HfTaZr (P4/nmm)

HfTaZr was derived from HfTaNb (P3m1) by replacing Nb by Zr, then relaxing it anew from a structure of space group P4/nmm.

We optimised the atoms and lattice with plane-wave PBEsol in VASP, keeping the symmetry. For comparison we relaxed it with r2SCAN (VASP).

Computing times, on virtual CPUs of a shared Intel Xeon server
Method | k-points | One run
PBEsol (VASP) | 12×12×4 | 2.3 min on 1 CPU
r2SCAN (VASP) | 12×12×4 | 2.9 min on 2 CPUs
RPA@r2SCAN (VASP) | n/a | 3.3 h on 16 CPUs
One run is the wall time to compute the 6-atom cell from scratch, at fixed geometry with those k-points, plus any analysis of its bands, orbitals and charges, which differs between methods. The RPA's time for a cell covers about twenty starts of its program, on the primitive cell and several k-meshes, which count as one run.

A machine-learned potential finds that this structure, once disturbed, distorts and gains at least 19 meV per atom. The density of states is a broadened average over interpolated bands, and can be 20% or more from the value at the Fermi level itself. In PBEsol another structure, of space group P3m1, lies 16 meV/atom lower. The RPA's numerical error is about 5 meV per atom in a crystal with a clear gap and 15 in one without, or at times three times that, so it doesn't resolve smaller differences. Between two structures, the frozen 4f shell of Hf or Ta can add up to 5 meV per atom for each 1% by which their volumes differ. In RPA@r2SCAN (VASP), at the PBEsol geometry and so with some strain energy, this crystal's formation energy from the elements is 0.179 eV/atom, and another structure, of space group P3m1, lies 26 meV/atom lower.

Property | Method and value
Formation energy (eV/atom) | PBEsol gives 0.138, r2SCAN gives 0.176
Volume per atom (Å³) | PBEsol gives 20.22, r2SCAN gives 20.95
Density of states at E_F (states/eV per atom) | PBEsol gives 1.61, r2SCAN gives 1.62

It has no band gap in PBEsol, and the states at the Fermi level are mainly Ta d, Zr d and Hf d. The machine-learned potential PET-MAD-S 1.6 has no result, as it relaxes the crystal to another structure.

The crystal is tetragonal (P4/nmm). Its primitive cell in POSCAR format:
HfTaZr
1.0
3.4201 0 0
0 3.4201 0
0 0 10.3703
Zr Hf Ta
2 2 2
Direct
0.5 0 0.4056
0 0.5 0.5944
0.5 0 0.0925
0 0.5 0.9075
0.5 0 0.7524
0 0.5 0.2476